Relaxed structures: CdS

In CdS, every S atom was replaced by Se or Te. Each began in the structure of CdS, and the atoms and the lattice relaxed within its symmetry.

CdS (P63mc), relaxed in BLYP (Quantum ESPRESSO):
{"group": "P6_3mc", "cell": {"a": 4.268, "c": 6.966}, "sites": [["Cd", "2b", "1/3", "2/3", 0.4994], ["S", "2b", "1/3", "2/3", 0.1236]]}

CdSe (P63mc), relaxed in BLYP (Quantum ESPRESSO):
{"group": "P6_3mc", "cell": {"a": 4.45, "c": 7.282}, "sites": [["Cd", "2b", "1/3", "2/3", 0.4991], ["Se", "2b", "1/3", "2/3", 0.1239]]}

CdTe (P63mc), relaxed in BLYP (Quantum ESPRESSO):
{"group": "P6_3mc", "cell": {"a": 4.762, "c": 7.821}, "sites": [["Cd", "2b", "1/3", "2/3", 0.4986], ["Te", "2b", "1/3", "2/3", 0.1244]]}

CdTe (P63mc), relaxed in SCAN (VASP):
{"group": "P6_3mc", "cell": {"a": 4.615, "c": 7.564}, "sites": [["Cd", "2b", "1/3", "2/3", 0.4988], ["Te", "2b", "1/3", "2/3", 0.1242]]}

CdSe (P63mc), held on the lattice of CdS, relaxed in PBEsol (VASP):
{"group": "P6_3mc", "cell": {"a": 4.13, "c": 6.721}, "sites": [["Cd", "2b", "1/3", "2/3", 0.4996], ["Se", "2b", "1/3", "2/3", 0.1234]]}

CdSe (P63mc), held on the lattice of CdS, relaxed in BLYP (Quantum ESPRESSO):
{"group": "P6_3mc", "cell": {"a": 4.268, "c": 6.966}, "sites": [["Cd", "2b", "1/3", "2/3", 0.4992], ["Se", "2b", "1/3", "2/3", 0.1238]]}

CdSe (P63mc), held on the lattice of CdS, relaxed in SCAN (VASP):
{"group": "P6_3mc", "cell": {"a": 4.144, "c": 6.791}, "sites": [["Cd", "2b", "1/3", "2/3", 0.4982], ["Se", "2b", "1/3", "2/3", 0.1248]]}

CdSe (P63mc), held on the lattice of CdS, relaxed in PBE (CP2K):
{"group": "P6_3mc", "cell": {"a": 4.224, "c": 6.874}, "sites": [["Cd", "2b", "1/3", "2/3", 0.4995], ["Se", "2b", "1/3", "2/3", 0.1235]]}
